Relaxed structures: CaCuBi

Films of CaCuBi with (10-10) faces were cut to different thicknesses. Each has the bulk's composition, and bare surfaces. Indices refer to the conventional cell of the ordered crystal (P-62m). The in-plane lattice was held at the bulk's, and all atoms relaxed.

CaCuBi (P-62m), relaxed in PBEsol:
{"group": "P-62m", "cell": {"a": 7.178, "c": 4.595}, "sites": [["Bi", "1a", 0, 0, 0], ["Bi", "2d", "1/3", "2/3", 0.5], ["Ca", "3f", 0, 0.437, 0], ["Cu", "3g", 0, 0.7702, 0.5]]}

CaCuBi (P-62m), relaxed in r2SCAN+D3(BJ)-ATM:
{"group": "P-62m", "cell": {"a": 7.258, "c": 4.571}, "sites": [["Bi", "1a", 0, 0, 0], ["Bi", "2d", "1/3", "2/3", 0.5], ["Ca", "3f", 0, 0.4324, 0], ["Cu", "3g", 0, 0.767, 0.5]]}

The (10-10) surface of CaCuBi (P-62m), 6.2 Å film, relaxed in r2SCAN:
9
Lattice="7.3151 0 0 0 4.5869 0 0 0 18.4324" pbc="T T F"
Ca 1.993 0 6.576
Bi 7.29 2.293 6.908
Cu 4.838 2.293 8.02
Bi 3.594 0 9.216
Ca 6.796 0 9.216
Cu 1.599 2.293 9.216
Cu 4.838 2.293 10.413
Bi 7.29 2.293 11.524
Ca 1.993 0 11.857

The (10-10) surface of CaCuBi (P-62m), 6.2 Å film, relaxed in PBEsol:
9
Lattice="7.1777 0 0 0 4.5947 0 0 0 18.4324" pbc="T T F"
Ca 1.976 0 6.571
Bi 7.151 2.297 6.947
Cu 4.682 2.297 8.015
Bi 3.504 0 9.216
Ca 6.69 0 9.216
Cu 1.664 2.297 9.216
Cu 4.682 2.297 10.417
Bi 7.151 2.297 11.485
Ca 1.976 0 11.861

The (10-10) surface of CaCuBi (P-62m), 6.2 Å film, relaxed in r2SCAN+D3(BJ)-ATM:
9
Lattice="7.2589 0 0 0 4.5702 0 0 0 18.4324" pbc="T T F"
Ca 1.991 0 6.566
Bi 7.23 2.285 6.915
Cu 4.778 2.285 8.017
Bi 3.556 0 9.216
Ca 6.752 0 9.216
Cu 1.618 2.285 9.216
Cu 4.778 2.285 10.415
Bi 7.23 2.285 11.518
Ca 1.991 0 11.866

The (10-10) surface of CaCuBi (P-62m), 12.4 Å film, relaxed in r2SCAN:
18
Lattice="7.3151 0 0 0 4.5869 0 0 0 24.6481" pbc="T T F"
Ca 2.061 0 6.557
Bi 7.295 2.293 6.841
Cu 4.857 2.293 8.307
Ca 6.816 0 9.004
Cu 1.789 2.293 8.97
Bi 3.611 0 9.23
Cu 4.498 2.293 10.794
Bi 7.29 2.293 11.208
Ca 2.017 0 11.943
Ca 5.674 0 12.705
Bi 3.632 2.293 13.44
Cu 0.84 2.293 13.854
Bi 7.269 0 15.418
Ca 3.158 0 15.644
Cu 5.446 2.293 15.678
Cu 1.199 2.293 16.341
Bi 3.638 2.293 17.807
Ca 5.718 0 18.091

The (10-10) surface of CaCuBi (P-62m), 12.4 Å film, relaxed in PBEsol:
18
Lattice="7.1777 0 0 0 4.5947 0 0 0 24.6481" pbc="T T F"
Ca 2.099 0 6.634
Bi 0.012 2.297 6.908
Cu 4.765 2.297 8.367
Ca 6.728 0 9.018
Cu 1.838 2.297 9.026
Bi 3.538 0 9.331
Cu 4.307 2.297 10.835
Bi 7.109 2.297 11.182
Ca 1.904 0 12.014
Ca 5.493 0 12.634
Bi 3.52 2.297 13.466
Cu 0.718 2.297 13.813
Bi 7.127 0 15.317
Ca 3.139 0 15.631
Cu 5.427 2.297 15.622
Cu 1.176 2.297 16.281
Bi 3.601 2.297 17.74
Ca 5.688 0 18.014

The (10-10) surface of CaCuBi (P-62m), 12.4 Å film, relaxed in r2SCAN+D3(BJ)-ATM:
18
Lattice="7.2589 0 0 0 4.5702 0 0 0 24.6481" pbc="T T F"
Ca 2.074 0 6.579
Bi 7.245 2.285 6.861
Cu 4.809 2.285 8.317
Ca 6.774 0 9.014
Cu 1.795 2.285 9
Bi 3.58 0 9.265
Cu 4.441 2.285 10.805
Bi 7.224 2.285 11.206
Ca 1.982 0 11.964
Ca 5.612 0 12.684
Bi 3.594 2.285 13.442
Cu 0.811 2.285 13.843
Bi 7.209 0 15.383
Ca 3.144 0 15.634
Cu 5.425 2.285 15.648
Cu 1.179 2.285 16.331
Bi 3.616 2.285 17.787
Ca 5.704 0 18.069

The (10-10) surface of CaCuBi (P-62m), 18.6 Å film, relaxed in r2SCAN:
27
Lattice="7.3151 0 0 0 4.5869 0 0 0 30.8638" pbc="T T F"
Ca 2.056 0 6.486
Bi 7.295 2.293 6.772
Cu 4.865 2.293 8.226
Ca 6.812 0 8.944
Cu 1.78 2.293 8.904
Bi 3.614 0 9.153
Cu 4.539 2.293 10.708
Bi 7.301 2.293 11.153
Ca 2.026 0 11.858
Ca 5.737 0 12.687
Bi 3.643 2.293 13.333
Cu 0.784 2.293 13.882
Bi 0.013 0 15.432
Ca 3.168 0 15.432
Cu 5.641 2.293 15.432
Cu 0.784 2.293 16.982
Bi 3.643 2.293 17.531
Ca 5.737 0 18.177
Ca 2.026 0 19.005
Bi 7.301 2.293 19.711
Cu 4.539 2.293 20.156
Bi 3.614 0 21.711
Ca 6.812 0 21.92
Cu 1.78 2.293 21.96
Cu 4.865 2.293 22.637
Bi 7.295 2.293 24.092
Ca 2.056 0 24.378

The (10-10) surface of CaCuBi (P-62m), 18.6 Å film, relaxed in PBEsol:
27
Lattice="7.1777 0 0 0 4.5947 0 0 0 30.8638" pbc="T T F"
Ca 2.111 0 6.619
Bi 0.042 2.297 6.907
Cu 4.824 2.297 8.346
Ca 6.752 0 9.028
Cu 1.841 2.297 9.054
Bi 3.571 0 9.297
Cu 4.358 2.297 10.79
Bi 7.129 2.297 11.211
Ca 1.929 0 11.957
Ca 5.566 0 12.683
Bi 3.529 2.297 13.385
Cu 0.717 2.297 13.935
Ca 3.105 0 15.432
Bi 7.138 0 15.432
Cu 5.507 2.297 15.432
Cu 0.717 2.297 16.929
Bi 3.529 2.297 17.479
Ca 5.566 0 18.181
Ca 1.929 0 18.906
Bi 7.129 2.297 19.653
Cu 4.358 2.297 20.074
Bi 3.571 0 21.567
Ca 6.752 0 21.836
Cu 1.841 2.297 21.81
Cu 4.824 2.297 22.518
Bi 0.042 2.297 23.957
Ca 2.111 0 24.245

The (10-10) surface of CaCuBi (P-62m), 18.6 Å film, relaxed in r2SCAN+D3(BJ)-ATM:
27
Lattice="7.2589 0 0 0 4.5702 0 0 0 30.8638" pbc="T T F"
Ca 2.072 0 6.532
Bi 7.251 2.285 6.819
Cu 4.828 2.285 8.262
Ca 6.777 0 8.983
Cu 1.79 2.285 8.965
Bi 3.59 0 9.209
Cu 4.484 2.285 10.74
Bi 7.238 2.285 11.182
Ca 1.996 0 11.896
Ca 5.677 0 12.695
Bi 3.605 2.285 13.352
Cu 0.773 2.285 13.905
Ca 3.139 0 15.432
Bi 7.258 0 15.432
Cu 5.584 2.285 15.432
Cu 0.773 2.285 16.959
Bi 3.605 2.285 17.512
Ca 5.677 0 18.169
Ca 1.996 0 18.968
Bi 7.238 2.285 19.682
Cu 4.484 2.285 20.124
Bi 3.59 0 21.655
Ca 6.777 0 21.881
Cu 1.79 2.285 21.899
Cu 4.828 2.285 22.602
Bi 7.251 2.285 24.045
Ca 2.072 0 24.332
